Crystal record: Ir4NiPd4 (Imm2)

This crystal was built from Ir4Ni5 (I4/mmm) by replacing 80% of the Ni by Pd in an ordered pattern.

r2SCAN: meta-GGA DFT (our DFT code), gave the structure
HSE06: hybrid DFT (our DFT code), relaxed for itself
PET-OMat-S: machine-learned potential, relaxed for itself
HSEsol: hybrid DFT (our DFT code), relaxed for itself

Computing times, on virtual CPUs of a shared AMD EPYC server
Method | k-points | One run
r2SCAN (our DFT code) | 10×10×10 | 2.7 min on 2 CPUs
r2SCAN (VASP) | 10×10×10 | not given
r2SCAN+rVV10 (our DFT code) | 10×10×10 | 83 s on 2 CPUs
HSE06 (our DFT code) | 10×10×10 | 2.2 min on 16 CPUs
HSEsol (our DFT code) | 10×10×10 | 2.3 min on 16 CPUs
PET-OMat-S | n/a | under 1 s on 1 CPU
One run is the wall time to compute the 9-atom cell from scratch, at fixed geometry with those k-points, plus any analysis of its bands, orbitals and charges, which differs between methods.

The properties listed below are for a state with no moment on Ni. HSE06 tends to make a metal's bands too wide and its moments too large, so a GGA is often nearer to measurement. HSEsol tends to make a metal's bands too wide and its moments too large, so a GGA is often nearer to measurement. HSEsol is HSE06's screened hybrid on PBEsol in place of PBE. The density of states is a broadened average over interpolated bands, and can be 20% or more from the value at the Fermi level itself.

The crystal is orthorhombic, Imm2 (No. 44), with a = 3.829 Å, b = 8.101 Å, c = 8.171 Å. Its sites are Pd 2a (0, 0, 0.998), 2a (0, 0, 0.332), 4d (0, 0.333, 0.001); Ni 2a (0, 0, 0.679); Ir 4d (0, 0.329, 0.666), 4d (0, 0.339, 0.329).

At 0 K, PET-OMat-S finds no imaginary vibration in a supercell of 72 atoms. In r2SCAN it is unstable against its elements.

Property | r2SCAN | HSE06 | PET-OMat-S | HSEsol
Formation energy (eV/atom) | 0.146 | 0.178 | 0.109 | n/a
Volume per atom (Å³) | 14.08 | 13.94 | 14.41 | 13.60
Bulk modulus (GPa) | n/a | n/a | 242 | n/a
Density of states within 0.4 eV of E_F (states/eV per atom) | 1.39 | 0.91 | n/a | 0.90

It has no band gap in r2SCAN, and the states at the Fermi level are mainly Ir d and Pd d. It has none in HSE06 or HSEsol either.